Relaxed structures: NaScBi2O6

One point defect at a time was put into NaScBi2O6: Sc-on-Bi antisite (site 2 of 2); O interstitial. The perfect cell has 30 atoms. Its lattice was held, and the atoms relaxed.

NaScBi2O6 (R3), relaxed in HSE06:
{"group": "R3", "cell": {"a": 5.581, "c": 15.581}, "sites": [["Bi", "3a", 0, 0, 0.274], ["Bi", "3a", 0, 0, 0.787], ["Na", "3a", 0, 0, 0.0011], ["O", "9b", 0.0197, 0.6205, 0.0565], ["O", "9b", 0.0438, 0.3555, 0.5396], ["Sc", "3a", 0, 0, 0.4805]]}

NaScBi2O6 (R3), relaxed in r2SCAN+D3(BJ):
{"group": "R3", "cell": {"a": 5.588, "c": 15.376}, "sites": [["Bi", "3a", 0, 0, 0.2738], ["Bi", "3a", 0, 0, 0.7858], ["Na", "3a", 0, 0, 0.9983], ["O", "9b", 0.0232, 0.6269, 0.0553], ["O", "9b", 0.05, 0.3546, 0.5416], ["Sc", "3a", 0, 0, 0.4822]]}

A neutral Sc-on-Bi antisite (site 2 of 2) in NaScBi2O6 (R3), 30-atom cell, relaxed in HSE06:
30
Lattice="-5.581 0 0 -2.7905 -4.8333 0 0 0 15.5814" pbc="T T T"
Na 0 0 0.267
O -1.763 -2.853 1.017
O -4.38 -1.88 1.017
O -2.229 -0.1 1.017
Bi -5.581 -3.222 2.034
Sc -2.79 -1.611 2.439
O -6.516 -4.71 3.314
O -3.825 -3.289 3.314
O -6.401 -1.668 3.314
Sc 0 0 4.287
Na -5.581 -3.222 5.215
O -2.247 -3.354 5.905
O -4.572 -1.211 5.905
O -1.553 -0.269 5.905
Bi -2.79 -1.611 6.897
Sc 0 0 7.356
O -3.593 -3.098 8.248
O -1.102 -1.562 8.248
O -3.677 -0.173 8.248
Bi -5.581 -3.222 9.392
Na -2.79 -1.611 10.411
O -4.558 -4.502 11.255
O -7.2 -3.468 11.255
O -4.984 -1.697 11.255
Bi 0 0 12.292
Sc -5.581 -3.222 12.656
O -6.672 -4.753 13.61
O -3.71 -3.401 13.61
O -6.361 -1.512 13.61
Bi -2.79 -1.611 14.731

A neutral Sc-on-Bi antisite (site 2 of 2) in NaScBi2O6 (R3), 30-atom cell, relaxed in PBEsol:
30
Lattice="-5.6057 0 0 -2.8029 -4.8547 0 0 0 15.4475" pbc="T T T"
Na 0 0 0.195
O -1.802 -2.854 0.979
O -4.374 -1.867 0.979
O -2.233 -0.133 0.979
Bi -5.606 -3.236 1.99
Sc -2.803 -1.618 2.451
O -6.543 -4.749 3.289
O -3.827 -3.292 3.289
O -6.447 -1.668 3.289
Sc 0 0 4.253
Na -5.606 -3.236 5.174
O -2.248 -3.397 5.836
O -4.62 -1.209 5.836
O -1.54 -0.249 5.836
Bi -2.803 -1.618 6.83
Sc 0 0 7.317
O -3.579 -3.126 8.208
O -1.109 -1.537 8.208
O -3.72 -0.192 8.208
Bi -5.606 -3.236 9.336
Na -2.803 -1.618 10.27
O -4.61 -4.515 11.142
O -7.211 -3.46 11.142
O -4.996 -1.735 11.142
Bi 0 0 12.175
Sc -5.606 -3.236 12.587
O -6.71 -4.735 13.529
O -3.755 -3.443 13.529
O -6.352 -1.531 13.529
Bi -2.803 -1.618 14.624

A neutral Sc-on-Bi antisite (site 2 of 2) in NaScBi2O6 (R3), 30-atom cell, relaxed in r2SCAN:
30
Lattice="-5.6039 0 0 -2.802 -4.8531 0 0 0 15.484" pbc="T T T"
Na 0 0 0.172
O -1.794 -2.87 0.988
O -4.39 -1.864 0.988
O -2.221 -0.119 0.988
Bi -5.604 -3.235 1.996
Sc -2.802 -1.618 2.449
O -6.536 -4.738 3.299
O -3.837 -3.292 3.299
O -6.439 -1.677 3.299
Sc 0 0 4.264
Na -5.604 -3.235 5.164
O -2.237 -3.382 5.859
O -4.612 -1.225 5.859
O -1.556 -0.247 5.859
Bi -2.802 -1.618 6.849
Sc 0 0 7.334
O -3.581 -3.117 8.227
O -1.114 -1.543 8.227
O -3.711 -0.193 8.227
Bi -5.604 -3.235 9.354
Na -2.802 -1.618 10.278
O -4.602 -4.532 11.178
O -7.227 -3.455 11.178
O -4.982 -1.72 11.178
Bi 0 0 12.206
Sc -5.604 -3.235 12.612
O -6.713 -4.738 13.56
O -3.747 -3.445 13.56
O -6.351 -1.523 13.56
Bi -2.802 -1.618 14.652

A neutral Sc-on-Bi antisite (site 2 of 2) in NaScBi2O6 (R3), 30-atom cell, relaxed in r2SCAN+D3(BJ):
30
Lattice="-5.588 0 0 -2.794 -4.8394 0 0 0 15.376" pbc="T T T"
Na 0 0 0.146
O -1.796 -2.868 0.973
O -4.38 -1.85 0.973
O -2.206 -0.121 0.973
Bi -5.588 -3.226 1.973
Sc -2.794 -1.613 2.44
O -6.514 -4.723 3.278
O -3.829 -3.28 3.278
O -6.422 -1.676 3.278
Sc 0 0 4.235
Na -5.588 -3.226 5.123
O -2.223 -3.372 5.814
O -4.603 -1.228 5.814
O -1.556 -0.239 5.814
Bi -2.794 -1.613 6.799
Sc 0 0 7.292
O -3.561 -3.108 8.18
O -1.116 -1.53 8.18
O -3.705 -0.201 8.18
Bi -5.588 -3.226 9.294
Na -2.794 -1.613 10.188
O -4.595 -4.527 11.096
O -7.211 -3.435 11.096
O -4.958 -1.716 11.096
Bi 0 0 12.119
Sc -5.588 -3.226 12.534
O -6.702 -4.714 13.478
O -3.743 -3.448 13.478
O -6.319 -1.518 13.478
Bi -2.794 -1.613 14.552

A neutral O interstitial in NaScBi2O6 (R3), 30-atom cell, relaxed in HSE06:
31
Lattice="-5.581 0 0 -2.7905 -4.8333 0 0 0 15.5814" pbc="T T T"
Na -5.476 -0.078 0.079
O -1.748 -2.904 0.943
O -4.333 -1.876 0.867
O -2.042 -0.115 0.956
Bi -5.495 -3.24 1.882
Sc -2.734 -1.599 2.319
O -6.29 -4.717 3.216
O -6.444 -1.836 3.218
O -3.861 -3.088 3.251
Bi -8.341 -4.827 4.242
Na -5.567 -3.193 5.169
O -2.155 -3.277 6.048
O -4.584 -1.27 6.046
O -1.622 -0.181 6.023
Bi -2.789 -1.567 7.019
Sc -2.796 -4.785 7.44
O -3.535 -3.071 8.37
O -1.142 -1.424 8.367
O -3.736 -0.182 8.362
Bi -5.587 -3.169 9.366
Na -2.811 -1.549 10.299
O -4.625 -4.434 11.106
O -4.98 -1.644 11.137
O -7.216 -3.334 11.213
Bi -2.851 -4.758 12.054
Sc -5.568 -3.118 12.615
O -3.756 -0.081 13.28
O -3.652 -3.341 13.42
O -6.273 -1.339 13.491
O -6.582 -3.876 14.273
Bi -2.562 -1.848 14.664

A neutral O interstitial in NaScBi2O6 (R3), 30-atom cell, relaxed in PBEsol:
31
Lattice="-5.6057 0 0 -2.8029 -4.8547 0 0 0 15.4475" pbc="T T T"
Na -5.517 -0.077 0.042
O -4.331 -1.87 0.833
O -1.794 -2.932 0.938
O -2.056 -0.159 0.916
Bi -5.522 -3.264 1.846
Sc -2.749 -1.614 2.333
O -6.286 -4.755 3.216
O -3.892 -3.075 3.247
O -6.5 -1.864 3.212
Bi -8.382 -4.853 4.206
Na -5.594 -3.212 5.114
O -1.605 -0.167 5.947
O -2.163 -3.323 5.968
O -4.635 -1.269 5.971
Bi -2.803 -1.577 6.941
Sc -2.809 -4.806 7.4
O -3.518 -3.096 8.32
O -1.151 -1.399 8.32
O -3.779 -0.201 8.31
Bi -5.619 -3.178 9.284
Na -2.824 -1.553 10.2
O -4.673 -4.452 10.994
O -4.988 -1.68 11.019
O -7.214 -3.319 11.091
Bi -2.861 -4.773 11.929
Sc -5.585 -3.117 12.522
O -3.74 -0.062 13.17
O -3.684 -3.353 13.321
O -6.267 -1.347 13.408
O -6.611 -3.882 14.177
Bi -2.586 -1.828 14.552

A neutral O interstitial in NaScBi2O6 (R3), 30-atom cell, relaxed in r2SCAN:
31
Lattice="-5.6039 0 0 -2.802 -4.8531 0 0 0 15.484" pbc="T T T"
Na -5.517 -0.07 0.023
O -4.353 -1.86 0.845
O -1.786 -2.934 0.937
O -2.037 -0.134 0.939
Bi -5.523 -3.254 1.858
Sc -2.75 -1.607 2.333
O -6.29 -4.741 3.223
O -6.495 -1.863 3.222
O -3.896 -3.072 3.255
Bi -8.381 -4.846 4.215
Na -5.594 -3.207 5.111
O -2.151 -3.305 5.994
O -4.628 -1.28 5.994
O -1.624 -0.16 5.972
Bi -2.803 -1.572 6.962
Sc -2.809 -4.802 7.414
O -3.52 -3.086 8.34
O -1.156 -1.401 8.339
O -3.773 -0.203 8.332
Bi -5.614 -3.176 9.304
Na -2.82 -1.552 10.212
O -4.655 -4.455 11.021
O -7.23 -3.321 11.128
O -4.98 -1.67 11.05
Bi -2.856 -4.777 11.962
Sc -5.58 -3.129 12.552
O -3.74 -0.092 13.171
O -3.671 -3.368 13.361
O -6.269 -1.35 13.432
O -6.604 -3.916 14.203
Bi -2.585 -1.827 14.584

A neutral O interstitial in NaScBi2O6 (R3), 30-atom cell, relaxed in r2SCAN+D3(BJ):
31
Lattice="-5.588 0 0 -2.794 -4.8394 0 0 0 15.376" pbc="T T T"
Na -5.508 -0.065 0.007
O -4.347 -1.844 0.834
O -1.792 -2.936 0.932
O -2.022 -0.135 0.932
Bi -5.511 -3.244 1.842
Sc -2.746 -1.602 2.325
O -6.265 -4.726 3.211
O -3.895 -3.052 3.244
O -6.484 -1.865 3.209
Bi -8.36 -4.831 4.18
Na -5.58 -3.197 5.072
O -2.139 -3.296 5.948
O -4.622 -1.282 5.948
O -1.624 -0.151 5.926
Bi -2.797 -1.567 6.911
Sc -2.802 -4.788 7.367
O -3.499 -3.076 8.292
O -1.16 -1.386 8.291
O -3.769 -0.212 8.283
Bi -5.599 -3.166 9.23
Na -2.811 -1.546 10.139
O -4.642 -4.445 10.936
O -7.208 -3.303 11.047
O -4.958 -1.669 10.965
Bi -2.843 -4.765 11.871
Sc -5.558 -3.121 12.467
O -3.72 -0.1 13.066
O -3.657 -3.367 13.277
O -6.241 -1.347 13.345
O -6.579 -3.92 14.108
Bi -2.581 -1.811 14.484
